Relaxed structures: W4Ru3Co

In W4Ru3Co, a fraction x of the Co atoms was replaced by Ni. Every composition used one cell of 16 atoms with 2 of these sites, and the atoms and the lattice relaxed.

W4Ru3Co (Fmmm), relaxed in r2SCAN (VASP):
{"group": "Fmmm", "cell": {"a": 5.501, "b": 5.509, "c": 15.141}, "sites": [["Co", "4a", 0, 0, 0], ["Ru", "4b", 0, 0, 0.5], ["Ru", "8i", 0, 0, 0.2503], ["W", "16j", 0.25, 0.25, 0.1223]]}

W4Ru3Co (Fmmm), relaxed in PBEsol (VASP):
{"group": "Fmmm", "cell": {"a": 5.472, "b": 5.482, "c": 15.067}, "sites": [["Co", "4a", 0, 0, 0], ["Ru", "4b", 0, 0, 0.5], ["Ru", "8i", 0, 0, 0.2503], ["W", "16j", 0.25, 0.25, 0.1223]]}

W8Ru6CoNi (Cmmm), relaxed in PBEsol (VASP):
{"group": "Cmmm", "cell": {"a": 5.474, "b": 15.136, "c": 5.463}, "sites": [["Co", "2c", 0, 0.5, 0.5], ["Ni", "2a", 0, 0, 0], ["Ru", "2b", 0, 0.5, 0], ["Ru", "2d", 0, 0, 0.5], ["Ru", "4i", 0, 0.2498, 0], ["Ru", "4j", 0, 0.2496, 0.5], ["W", "16r", 0.2489, 0.377, 0.2509]]}

W4Ru3Ni (Fmmm), relaxed in r2SCAN (VASP):
{"group": "Fmmm", "cell": {"a": 5.484, "b": 5.495, "c": 15.272}, "sites": [["Ni", "4a", 0, 0, 0], ["Ru", "4b", 0, 0, 0.5], ["Ru", "8i", 0, 0, 0.2497], ["W", "16j", 0.25, 0.25, 0.1237]]}

W4Ru3Ni (Fmmm), relaxed in PBEsol (VASP):
{"group": "Fmmm", "cell": {"a": 5.458, "b": 5.468, "c": 15.193}, "sites": [["Ni", "4a", 0, 0, 0], ["Ru", "4b", 0, 0, 0.5], ["Ru", "8i", 0, 0, 0.2498], ["W", "16j", 0.25, 0.25, 0.1236]]}
